Relaxed structures: InAlSb2

In InAlSb2, every Al atom was replaced by B, Ga or Au. Each began in the structure of InAlSb2, and the atoms and the lattice relaxed within its symmetry.

InBSb2 (P3m1), unstable to distortion according to a learned potential, relaxed in PBEsol (VASP):
{"group": "P3m1", "cell": {"a": 3.564, "c": 26.218}, "sites": [["B", "1b", "1/3", "2/3", 0.1942], ["B", "1b", "1/3", "2/3", 0.6589], ["B", "1c", "2/3", "1/3", 0.3116], ["In", "1a", 0, 0, 0.0518], ["In", "1a", 0, 0, 0.5102], ["In", "1c", "2/3", "1/3", 0.8455], ["Sb", "1a", 0, 0, 0.1638], ["Sb", "1a", 0, 0, 0.6265], ["Sb", "1b", "1/3", "2/3", 0.2807], ["Sb", "1b", "1/3", "2/3", 0.7446], ["Sb", "1c", "2/3", "1/3", 0.3974], ["Sb", "1c", "2/3", "1/3", 0.9649]]}

InGaSb2 (P3m1), relaxed in PBEsol (VASP):
{"group": "P3m1", "cell": {"a": 4.468, "c": 21.941}, "sites": [["Ga", "1b", "1/3", "2/3", 0.1721], ["Ga", "1b", "1/3", "2/3", 0.6636], ["Ga", "1c", "2/3", "1/3", 0.3301], ["In", "1a", 0, 0, 0.0064], ["In", "1a", 0, 0, 0.4978], ["In", "1c", "2/3", "1/3", 0.8313], ["Sb", "1a", 0, 0, 0.1349], ["Sb", "1a", 0, 0, 0.6263], ["Sb", "1b", "1/3", "2/3", 0.2931], ["Sb", "1b", "1/3", "2/3", 0.7843], ["Sb", "1c", "2/3", "1/3", 0.4509], ["Sb", "1c", "2/3", "1/3", 0.9592]]}

InAuSb2 (P3m1), relaxed in PBEsol (VASP):
{"group": "P3m1", "cell": {"a": 4.503, "c": 21.314}, "sites": [["Au", "1b", "1/3", "2/3", 0.1658], ["Au", "1b", "1/3", "2/3", 0.6585], ["Au", "1c", "2/3", "1/3", 0.323], ["In", "1a", 0, 0, 0.0127], ["In", "1a", 0, 0, 0.4966], ["In", "1c", "2/3", "1/3", 0.8321], ["Sb", "1a", 0, 0, 0.1453], ["Sb", "1a", 0, 0, 0.6298], ["Sb", "1b", "1/3", "2/3", 0.2917], ["Sb", "1b", "1/3", "2/3", 0.7836], ["Sb", "1c", "2/3", "1/3", 0.447], ["Sb", "1c", "2/3", "1/3", 0.964]]}

InGaSb2 (P3m1), held on the lattice of InAlSb2, relaxed in PBEsol (VASP):
{"group": "P3m1", "cell": {"a": 4.485, "c": 21.958}, "sites": [["Ga", "1b", "1/3", "2/3", 0.172], ["Ga", "1b", "1/3", "2/3", 0.6636], ["Ga", "1c", "2/3", "1/3", 0.3301], ["In", "1a", 0, 0, 0.0063], ["In", "1a", 0, 0, 0.4977], ["In", "1c", "2/3", "1/3", 0.8312], ["Sb", "1a", 0, 0, 0.1349], ["Sb", "1a", 0, 0, 0.6264], ["Sb", "1b", "1/3", "2/3", 0.2932], ["Sb", "1b", "1/3", "2/3", 0.7844], ["Sb", "1c", "2/3", "1/3", 0.451], ["Sb", "1c", "2/3", "1/3", 0.9593]]}
